Relaxed structures: AuPS4

Films of AuPS4 with (100) faces were cut to different thicknesses. Each has the bulk's composition, and bare surfaces. The in-plane lattice was held at the bulk's, and all atoms relaxed.

The (100) surface of AuPS4 (I-4), 6.6 Å film, relaxed in PBE:
12
Lattice="6.5701 0 0 0 6.6673 0 0 0 18.8035" pbc="T T F"
S 1.434 4.769 6.654
S 4.818 3.936 7.034
P 6.397 4.866 7.967
S 5.742 0.096 8.436
Au 2.844 4.042 8.434
S 2.527 0.626 9.216
S 0.758 3.96 9.588
Au 0.441 0.708 10.369
S 4.113 3.43 10.368
P 3.458 1.533 10.836
S 5.037 0.602 11.769
S 1.851 1.435 12.15

The (100) surface of AuPS4 (I-4), 9.8 Å film, relaxed in PBE:
18
Lattice="6.5701 0 0 0 6.6673 0 0 0 22.0855" pbc="T T F"
S 1.543 5.225 6.712
S 4.94 4.195 6.768
P 6.475 4.908 7.955
Au 2.95 3.936 8.152
S 5.577 6.533 8.859
S 0.876 3.607 9.245
S 4.366 2.716 9.651
S 2.022 0.514 9.86
Au 0 0.112 11.043
P 3.285 1.627 11.043
S 4.548 0.514 12.226
S 2.204 2.716 12.435
S 5.694 3.607 12.841
S 0.994 6.533 13.227
Au 3.62 3.936 13.933
P 0.095 4.908 14.13
S 1.63 4.195 15.318
S 5.027 5.225 15.373

The (100) surface of AuPS4 (I-4), 13.1 Å film, relaxed in PBE:
24
Lattice="6.5701 0 0 0 6.6673 0 0 0 25.3674" pbc="T T F"
S 1.535 5.216 6.705
S 4.921 4.215 6.782
P 6.469 4.924 7.952
Au 2.94 3.952 8.175
S 5.6 6.583 8.837
S 0.857 3.629 9.261
S 4.356 2.751 9.689
S 2.07 0.498 9.839
Au 0.033 0.042 11.016
P 3.285 1.629 11.071
S 4.597 0.539 12.227
S 2.073 2.693 12.356
S 1.212 6.026 13.011
S 5.259 3.872 13.141
P 0 4.963 14.297
Au 3.252 3.375 14.351
S 1.215 3.832 15.528
S 5.499 6.085 15.678
S 2.428 0.296 16.106
S 4.255 3.249 16.531
Au 0.345 0.618 17.192
P 3.386 1.59 17.415
S 4.934 0.881 18.585
S 1.75 1.882 18.662

The (100) surface of AuPS4 (I-4), 16.4 Å film, relaxed in PBE:
30
Lattice="6.5701 0 0 0 6.6673 0 0 0 28.6493" pbc="T T F"
S 1.534 5.239 6.704
S 4.922 4.229 6.762
P 6.466 4.926 7.945
Au 2.94 3.951 8.153
S 5.586 6.567 8.848
S 0.856 3.61 9.23
S 4.355 2.723 9.645
S 2.043 0.513 9.845
Au 0.02 0.047 11.033
P 3.278 1.642 11.057
S 4.57 0.547 12.23
S 2.086 2.779 12.304
S 1.195 6.07 13.043
S 5.306 3.854 13.125
Au 3.285 3.308 14.325
P 0 4.971 14.325
S 1.264 3.854 15.524
S 5.375 6.07 15.607
S 4.484 2.779 16.345
S 2 0.547 16.419
Au 6.55 0.047 17.617
P 3.292 1.642 17.592
S 4.527 0.513 18.804
S 2.215 2.723 19.004
S 5.714 3.61 19.419
S 0.984 6.567 19.801
Au 3.63 3.951 20.497
P 0.104 4.926 20.704
S 1.648 4.229 21.887
S 5.036 5.239 21.945
